Cu3Mg (Pm-3m)

Cu3Mg was modelled from Pt3Ag (Pm-3m) by replacing Pt by Cu, then replacing Ag by Mg.

How was it computed?
PBEsol: plane-wave DFT (GPAW), gave the structure
HSE06: hybrid DFT (VASP), relaxed for itself
SevenNet-0: machine-learned potential, relaxed for itself
HSE03: hybrid DFT (VASP), relaxed for itself

Computing times, on virtual CPUs of a shared Intel Xeon server
Method | k-points | One run
PBEsol (GPAW) | 11×11×11 | 64 s on 2 CPUs
r2SCAN (VASP) | 11×11×11 | not given
r2SCAN-L (VASP) | 11×11×11 | not given
HSE03 (VASP) | 10×10×10 | not given
HSE06 (VASP) | 10×10×10 | not given
RPA@r2SCAN (VASP) | n/a | not given
SevenNet-0 | n/a | under 1 s on 1 CPU
One run is the wall time to compute the 4-atom cell from scratch, at fixed geometry with those k-points, plus any analysis of its bands, orbitals and charges, which differs between methods. HSE03 (VASP) takes its exact exchange from every second k-point along each axis. HSE06 (VASP) takes its exact exchange from every second k-point along each axis. The RPA's time for a cell covers about twenty starts of its program, on the primitive cell and several k-meshes, which count as one run.

The Fermi velocity is from interpolated bands, which at times puts it 10 to 20% too low. HSE06 tends to make a metal's bands too wide and its moments too large, so a GGA is often nearer to measurement. HSE03 tends to make a metal's bands too wide and its moments too large, so a GGA is often nearer to measurement. HSE03 is the screened hybrid HSE with about the range that was first printed for it, which is shorter than HSE06's. The density of states is a broadened average over interpolated bands, and can be 20% or more from the value at the Fermi level itself.

Where are the atoms?
data_Cu3Mg
_symmetry_space_group_name_H-M 'Pm-3m'
_symmetry_Int_Tables_number 221
_cell_length_a 3.722
_cell_length_b 3.722
_cell_length_c 3.722
_cell_angle_alpha 90
_cell_angle_beta 90
_cell_angle_gamma 90
loop_
_atom_site_label
_atom_site_fract_x
_atom_site_fract_y
_atom_site_fract_z
Mg1 0 0 0
Cu1 0 0.5 0.5

What is known of its stability?
At 0 K, PBEsol finds no imaginary vibration at the zone centre. The RPA's numerical error is about 5 meV per atom in a crystal with a clear gap and 15 in one without, or at times three times that, so it doesn't resolve smaller differences. In RPA@r2SCAN (VASP), at the PBEsol geometry and so with some strain energy, this crystal's formation energy from the elements is −0.040 eV/atom.

What does the calculation predict?
Property | PBEsol | HSE06 | SevenNet-0 | HSE03
Formation energy (eV/atom) | −0.045 | −0.065 | −0.037 | n/a
Volume per atom (Å³) | 12.89 | 13.51 | 13.29 | 13.52
Bulk modulus (GPa) | 113 | n/a | 96 | n/a
Density of states at E_F (states/eV per atom) | 0.31 | 0.24 | n/a | 0.26
Shear modulus (GPa) | 46 | n/a | 30 | n/a
Debye temperature from elasticity (K) | 367 | n/a | 300 | n/a
Highest phonon at Γ (cm⁻¹) | 312 | n/a | 307 | n/a
Mean Fermi velocity (10⁵ m/s) | 10.3 | 14.0 | n/a | 13.3

It has no band gap in PBEsol, and the states at the Fermi level are mainly Cu d and Cu p. It has none in HSE03 or HSE06 either. The force field EAM disagrees on the volume per atom, giving 14.81 Å³.